Relaxed structures: BaAu2

In BaAu2, every Ba atom was replaced by Na, K or Cs. Each began in the structure of BaAu2, and the atoms and the lattice relaxed within its symmetry.

BaAu2 (P6/mmm), relaxed in RPBE (VASP):
{"group": "P6/mmm", "cell": {"a": 4.95, "c": 4.314}, "sites": [["Au", "2d", "1/3", "2/3", 0.5], ["Ba", "1a", 0, 0, 0]]}

NaAu2 (P6/mmm), relaxed in PBEsol (our DFT code):
{"group": "P6/mmm", "cell": {"a": 4.827, "c": 2.767}, "sites": [["Au", "2d", "1/3", "2/3", 0.5], ["Na", "1a", 0, 0, 0]]}

NaAu2 (P6/mmm), relaxed in r2SCAN (our DFT code):
{"group": "P6/mmm", "cell": {"a": 4.857, "c": 2.795}, "sites": [["Au", "2d", "1/3", "2/3", 0.5], ["Na", "1a", 0, 0, 0]]}

NaAu2 (P6/mmm), relaxed in PBE+D3 (CP2K):
{"group": "P6/mmm", "cell": {"a": 4.817, "c": 2.775}, "sites": [["Au", "2d", "1/3", "2/3", 0.5], ["Na", "1a", 0, 0, 0]]}

KAu2 (P6/mmm), relaxed in PBEsol (our DFT code):
{"group": "P6/mmm", "cell": {"a": 4.599, "c": 4.495}, "sites": [["Au", "2d", "1/3", "2/3", 0.5], ["K", "1a", 0, 0, 0]]}

KAu2 (P6/mmm), relaxed in r2SCAN (our DFT code):
{"group": "P6/mmm", "cell": {"a": 4.648, "c": 4.478}, "sites": [["Au", "2d", "1/3", "2/3", 0.5], ["K", "1a", 0, 0, 0]]}

KAu2 (P6/mmm), relaxed in PBE+D3 (CP2K):
{"group": "P6/mmm", "cell": {"a": 4.683, "c": 4.256}, "sites": [["Au", "2d", "1/3", "2/3", 0.5], ["K", "1a", 0, 0, 0]]}

CsAu2 (P6/mmm), relaxed in PBEsol (our DFT code):
{"group": "P6/mmm", "cell": {"a": 4.628, "c": 5.16}, "sites": [["Au", "2d", "1/3", "2/3", 0.5], ["Cs", "1a", 0, 0, 0]]}

CsAu2 (P6/mmm), relaxed in RPBE (VASP):
{"group": "P6/mmm", "cell": {"a": 4.849, "c": 5.512}, "sites": [["Au", "2d", "1/3", "2/3", 0.5], ["Cs", "1a", 0, 0, 0]]}

CsAu2 (P6/mmm), relaxed in r2SCAN (our DFT code):
{"group": "P6/mmm", "cell": {"a": 4.685, "c": 5.242}, "sites": [["Au", "2d", "1/3", "2/3", 0.5], ["Cs", "1a", 0, 0, 0]]}

CsAu2 (P6/mmm), relaxed in PBE+D3 (CP2K):
{"group": "P6/mmm", "cell": {"a": 4.698, "c": 5.278}, "sites": [["Au", "2d", "1/3", "2/3", 0.5], ["Cs", "1a", 0, 0, 0]]}
